Relaxed structures: K2CaSnO4

One point defect at a time was put into K2CaSnO4: K vacancy (site 1 of 2); K vacancy (site 2 of 2); Ca-on-K antisite (site 2 of 2). The perfect cell has 32 atoms. Its lattice was held, and the atoms relaxed.

K2CaSnO4 (P2/m), relaxed in r2SCAN+D3(BJ)-ATM:
{"group": "P2/m", "cell": {"a": 5.817, "b": 3.323, "c": 6.402, "beta": 107.68}, "sites": [["Ca", "1f", 0, 0.5, 0.5], ["K", "1a", 0, 0, 0], ["K", "1e", 0.5, 0.5, 0], ["O", "2m", 0.2645, 0, 0.6827], ["O", "2n", 0.2925, 0.5, 0.3126], ["Sn", "1g", 0.5, 0, 0.5]]}

A neutral K vacancy (site 1 of 2) in K2CaSnO4 (P2/m), 32-atom cell, spin-polarized, relaxed in r2SCAN:
{"group": "C2/m", "cell": {"a": 11.674, "b": 13.335, "c": 7.249, "beta": 122.38}, "sites": [["Ca", "8j", 0.2479, 0.1244, 0.4969], ["K", "2b", 0, 0.5, 0], ["K", "4g", 0, 0.239, 0], ["K", "8j", 0.2414, 0.121, 0.0002], ["O", "4i", 0.2041, 0.5, 0.6733], ["O", "4i", 0.2103, 0, 0.6835], ["O", "8j", 0.0092, 0.3737, 0.3131], ["O", "8j", 0.0118, 0.1268, 0.3223], ["O", "8j", 0.2111, 0.2503, 0.6845], ["Sn", "2c", 0, 0, 0.5], ["Sn", "2d", 0, 0.5, 0.5], ["Sn", "4h", 0, 0.2503, 0.5]]}

A neutral K vacancy (site 1 of 2) in K2CaSnO4 (P2/m), 32-atom cell, spin-polarized, relaxed in PBEsol:
{"group": "C2/m", "cell": {"a": 11.644, "b": 13.336, "c": 7.211, "beta": 122.43}, "sites": [["Ca", "8j", 0.2479, 0.1244, 0.497], ["K", "2b", 0, 0.5, 0], ["K", "4g", 0, 0.2394, 0], ["K", "8j", 0.2416, 0.1211, 0.0003], ["O", "4i", 0.2051, 0.5, 0.6741], ["O", "4i", 0.2116, 0, 0.6845], ["O", "8j", 0.0091, 0.3736, 0.3106], ["O", "8j", 0.0117, 0.1268, 0.3201], ["O", "8j", 0.2124, 0.2504, 0.6855], ["Sn", "2c", 0, 0, 0.5], ["Sn", "2d", 0, 0.5, 0.5], ["Sn", "4h", 0, 0.2502, 0.5]]}

A neutral K vacancy (site 1 of 2) in K2CaSnO4 (P2/m), 32-atom cell, spin-polarized, relaxed in r2SCAN+D3(BJ)-ATM:
{"group": "C2/m", "cell": {"a": 11.634, "b": 13.291, "c": 7.225, "beta": 122.42}, "sites": [["Ca", "8j", 0.2478, 0.1244, 0.4967], ["K", "2b", 0, 0.5, 0], ["K", "4g", 0, 0.2392, 0], ["K", "8j", 0.2415, 0.121, 0.0002], ["O", "4i", 0.2047, 0.5, 0.6744], ["O", "4i", 0.2111, 0, 0.6844], ["O", "8j", 0.0091, 0.3736, 0.3126], ["O", "8j", 0.0117, 0.1266, 0.3217], ["O", "8j", 0.2117, 0.2502, 0.6855], ["Sn", "2c", 0, 0, 0.5], ["Sn", "2d", 0, 0.5, 0.5], ["Sn", "4h", 0, 0.2502, 0.5]]}

A neutral K vacancy (site 2 of 2) in K2CaSnO4 (P2/m), 32-atom cell, spin-polarized, relaxed in r2SCAN:
{"group": "C2/m", "cell": {"a": 11.674, "b": 13.335, "c": 7.249, "beta": 122.38}, "sites": [["Ca", "2c", 0, 0, 0.5], ["Ca", "2d", 0, 0.5, 0.5], ["Ca", "4h", 0, 0.2478, 0.5], ["K", "2a", 0, 0, 0], ["K", "4g", 0, 0.2539, 0], ["K", "8j", 0.2284, 0.3802, 0.9946], ["O", "4i", 0.2381, 0, 0.6777], ["O", "4i", 0.2394, 0.5, 0.6882], ["O", "8j", 0.0406, 0.125, 0.3167], ["O", "8j", 0.0422, 0.3733, 0.3248], ["O", "8j", 0.2399, 0.2495, 0.6853], ["Sn", "8j", 0.2498, 0.3756, 0.5014]]}

A neutral K vacancy (site 2 of 2) in K2CaSnO4 (P2/m), 32-atom cell, spin-polarized, relaxed in PBEsol:
{"group": "C2/m", "cell": {"a": 11.644, "b": 13.336, "c": 7.211, "beta": 122.43}, "sites": [["Ca", "2c", 0, 0, 0.5], ["Ca", "2d", 0, 0.5, 0.5], ["Ca", "4h", 0, 0.2475, 0.5], ["K", "2a", 0, 0, 0], ["K", "4g", 0, 0.2536, 0], ["K", "8j", 0.2276, 0.3802, 0.9939], ["O", "4i", 0.2386, 0, 0.6802], ["O", "4i", 0.2393, 0.5, 0.6907], ["O", "8j", 0.0398, 0.1246, 0.3163], ["O", "8j", 0.0408, 0.3729, 0.3244], ["O", "8j", 0.2401, 0.2493, 0.688], ["Sn", "8j", 0.2493, 0.3755, 0.5013]]}

A neutral K vacancy (site 2 of 2) in K2CaSnO4 (P2/m), 32-atom cell, spin-polarized, relaxed in r2SCAN+D3(BJ)-ATM:
{"group": "C2/m", "cell": {"a": 11.634, "b": 13.291, "c": 7.225, "beta": 122.42}, "sites": [["Ca", "2c", 0, 0, 0.5], ["Ca", "2d", 0, 0.5, 0.5], ["Ca", "4h", 0, 0.248, 0.5], ["K", "2a", 0, 0, 0], ["K", "4g", 0, 0.2543, 0], ["K", "8j", 0.2295, 0.3801, 0.995], ["O", "4i", 0.2382, 0, 0.6785], ["O", "4i", 0.2396, 0.5, 0.6886], ["O", "8j", 0.0397, 0.1251, 0.3155], ["O", "8j", 0.0415, 0.3735, 0.3235], ["O", "8j", 0.2399, 0.2497, 0.6857], ["Sn", "8j", 0.2499, 0.3757, 0.5012]]}

A neutral Ca-on-K antisite (site 2 of 2) in K2CaSnO4 (P2/m), 32-atom cell, relaxed in r2SCAN:
{"group": "C2/m", "cell": {"a": 11.674, "b": 13.335, "c": 7.249, "beta": 122.38}, "sites": [["Ca", "2b", 0, 0.5, 0], ["Ca", "2c", 0, 0, 0.5], ["Ca", "2d", 0, 0.5, 0.5], ["Ca", "4h", 0, 0.2518, 0.5], ["K", "2a", 0, 0, 0], ["K", "4g", 0, 0.2434, 0], ["K", "8j", 0.2436, 0.1268, 0.0002], ["O", "4i", 0.2371, 0.5, 0.6746], ["O", "4i", 0.2468, 0.5, 0.2847], ["O", "8j", 0.0307, 0.3811, 0.2875], ["O", "8j", 0.0421, 0.1246, 0.3246], ["O", "8j", 0.2373, 0.2537, 0.6828], ["Sn", "8j", 0.2472, 0.375, 0.4903]]}

A neutral Ca-on-K antisite (site 2 of 2) in K2CaSnO4 (P2/m), 32-atom cell, relaxed in PBEsol:
{"group": "C2/m", "cell": {"a": 11.644, "b": 13.336, "c": 7.211, "beta": 122.43}, "sites": [["Ca", "2b", 0, 0.5, 0], ["Ca", "2c", 0, 0, 0.5], ["Ca", "2d", 0, 0.5, 0.5], ["Ca", "4h", 0, 0.2515, 0.5], ["K", "2a", 0, 0, 0], ["K", "4g", 0, 0.2439, 0], ["K", "8j", 0.2444, 0.1267, 0.0005], ["O", "4i", 0.2372, 0.5, 0.6772], ["O", "4i", 0.2465, 0.5, 0.2825], ["O", "8j", 0.0293, 0.3813, 0.2861], ["O", "8j", 0.0406, 0.1247, 0.3233], ["O", "8j", 0.2372, 0.2537, 0.6849], ["Sn", "8j", 0.2473, 0.375, 0.4906]]}

A neutral Ca-on-K antisite (site 2 of 2) in K2CaSnO4 (P2/m), 32-atom cell, relaxed in r2SCAN+D3(BJ)-ATM:
{"group": "C2/m", "cell": {"a": 11.634, "b": 13.291, "c": 7.225, "beta": 122.42}, "sites": [["Ca", "2b", 0, 0.5, 0], ["Ca", "2c", 0, 0, 0.5], ["Ca", "2d", 0, 0.5, 0.5], ["Ca", "4h", 0, 0.252, 0.5], ["K", "2a", 0, 0, 0], ["K", "4g", 0, 0.2434, 0], ["K", "8j", 0.2432, 0.1269, 0.9999], ["O", "4i", 0.2373, 0.5, 0.6755], ["O", "4i", 0.2469, 0.5, 0.2845], ["O", "8j", 0.0302, 0.3811, 0.2869], ["O", "8j", 0.0414, 0.1247, 0.3236], ["O", "8j", 0.2374, 0.2536, 0.6835], ["Sn", "8j", 0.2473, 0.375, 0.4904]]}
